Computed properties of TaNb3S8 (C2/m)

This crystal was derived from NbS2 (P-3m1) by replacing 25% of the Nb by W in an ordered pattern, then replacing W by Ta.

Structure relaxed by r2SCAN+D3(BJ) in a DFT program. Relaxed separately: the hybrid HSE06+D3(BJ) and rVV10.

Computing times, on virtual CPUs of a shared AMD EPYC server
Method | k-points | One run
r2SCAN+D3(BJ) | 6×6×6 | 72 s on 1 CPU
rVV10 | 6×6×6 | 98 s on 1 CPU
r2SCAN | 6×6×6 | 70 s on 1 CPU
HISS | 6×6×6 | 53 s on 8 CPUs
HSE06+D3(BJ) | 6×6×6 | 58 s on 8 CPUs
One run is the wall time to compute the 12-atom cell from scratch, at fixed geometry with those k-points, plus any analysis of its bands, orbitals and charges, which differs between methods.

The formation energy's elemental references include the S8 molecule. HSE06+D3(BJ): In tests on layered crystals, this functional made a layer's own lattice about 1% too small, and put the layers about 3% too close. HSE06+D3(BJ) tends to make a metal's bands too wide and its moments too large, so a GGA is often nearer to measurement. The density of states is a broadened average over interpolated bands, and can be 20% or more from the value at the Fermi level itself.

Property | Method and value
Formation energy (eV/atom) | r2SCAN+D3(BJ) gives −1.260, HSE06+D3(BJ) gives −1.233, rVV10 gives −1.146
Volume per atom (Å³) | r2SCAN+D3(BJ) gives 19.31, HSE06+D3(BJ) gives 17.76, rVV10 gives 19.91
Bulk modulus (GPa) | HSE06+D3(BJ) gives 60, rVV10 gives 47
Density of states within 0.4 eV of E_F (states/eV per atom) | r2SCAN+D3(BJ) gives 0.50, HSE06+D3(BJ) gives 0.39, rVV10 gives 0.54

It has no band gap in r2SCAN+D3(BJ), and the states at the Fermi level are mainly Nb d and S p. It has none in HISS or HSE06+D3(BJ) either. The tight-binding model GFN1-xTB disagrees on the density of states within 0.4 eV of E_F, giving 0.85 states/eV per atom.

At 0 K, r2SCAN+D3(BJ) finds no imaginary vibration at the zone centre.

The crystal is monoclinic (C2/m). Its primitive cell in extended XYZ format, in Å:
12
Lattice="3.3701 5.8375 0 6.7403 0 0 -3.3701 0 -5.8898" pbc="T T T"
S 3.37 1.932 -4.368
S 0 1.946 -4.363
S 5.067 4.871 -4.369
S 1.673 4.871 -4.369
S 5.067 0.966 -1.521
S 1.673 0.966 -1.521
S 6.74 3.892 -1.527
S 3.37 3.905 -1.522
Ta 0 0 0
Nb 3.37 0 0
Nb 1.685 2.919 0
Nb 5.055 2.919 0